Relaxed structures: SnI2

In SnI2, every I atom was replaced by Cl or Br. Each began in the structure of SnI2, and the atoms and the lattice relaxed within its symmetry.

SnI2 (C2/m), relaxed in BEEF-vdW (VASP):
{"group": "C2/m", "cell": {"a": 14.925, "b": 4.569, "c": 11.457, "beta": 91.74}, "sites": [["I", "4i", 0.0871, 0, 0.7374], ["I", "4i", 0.1398, 0.5, 0.0842], ["I", "4i", 0.1408, 0.5, 0.4424], ["Sn", "2a", 0, 0, 0], ["Sn", "4i", 0.2319, 0.5, 0.6843]]}

SnI2 (C2/m), relaxed in LDA (CP2K):
{"group": "C2/m", "cell": {"a": 14.236, "b": 4.406, "c": 10.299, "beta": 92.22}, "sites": [["I", "4i", 0.0697, 0, 0.7151], ["I", "4i", 0.1445, 0.5, 0.4271], ["I", "4i", 0.1509, 0.5, 0.0608], ["Sn", "2a", 0, 0, 0], ["Sn", "4i", 0.2261, 0.5, 0.7024]]}

SnBr2 (C2/m), relaxed in r2SCAN+rVV10 (our DFT code):
{"group": "C2/m", "cell": {"a": 13.155, "b": 4.261, "c": 10.026, "beta": 91.86}, "sites": [["Br", "4i", 0.0766, 0, 0.7225], ["Br", "4i", 0.1432, 0.5, 0.4382], ["Br", "4i", 0.1478, 0.5, 0.0711], ["Sn", "2a", 0, 0, 0], ["Sn", "4i", 0.2307, 0.5, 0.6965]]}

SnBr2 (C2/m), relaxed in rVV10 (our DFT code):
{"group": "C2/m", "cell": {"a": 13.283, "b": 4.308, "c": 10.087, "beta": 92.23}, "sites": [["Br", "4i", 0.0734, 0, 0.7205], ["Br", "4i", 0.1413, 0.5, 0.4344], ["Br", "4i", 0.1507, 0.5, 0.0695], ["Sn", "2a", 0, 0, 0], ["Sn", "4i", 0.2308, 0.5, 0.6983]]}

SnBr2 (C2/m), relaxed in BEEF-vdW (VASP):
{"group": "C2/m", "cell": {"a": 13.788, "b": 4.35, "c": 10.643, "beta": 91.63}, "sites": [["Br", "4i", 0.0873, 0, 0.7341], ["Br", "4i", 0.1397, 0.5, 0.0826], ["Br", "4i", 0.1427, 0.5, 0.4445], ["Sn", "2a", 0, 0, 0], ["Sn", "4i", 0.233, 0.5, 0.6877]]}

SnBr2 (C2/m), relaxed in LDA (CP2K):
{"group": "C2/m", "cell": {"a": 13.111, "b": 4.215, "c": 9.531, "beta": 92.29}, "sites": [["Br", "4i", 0.0693, 0, 0.7098], ["Br", "4i", 0.1452, 0.5, 0.4265], ["Br", "4i", 0.1518, 0.5, 0.0573], ["Sn", "2a", 0, 0, 0], ["Sn", "4i", 0.2256, 0.5, 0.7044]]}
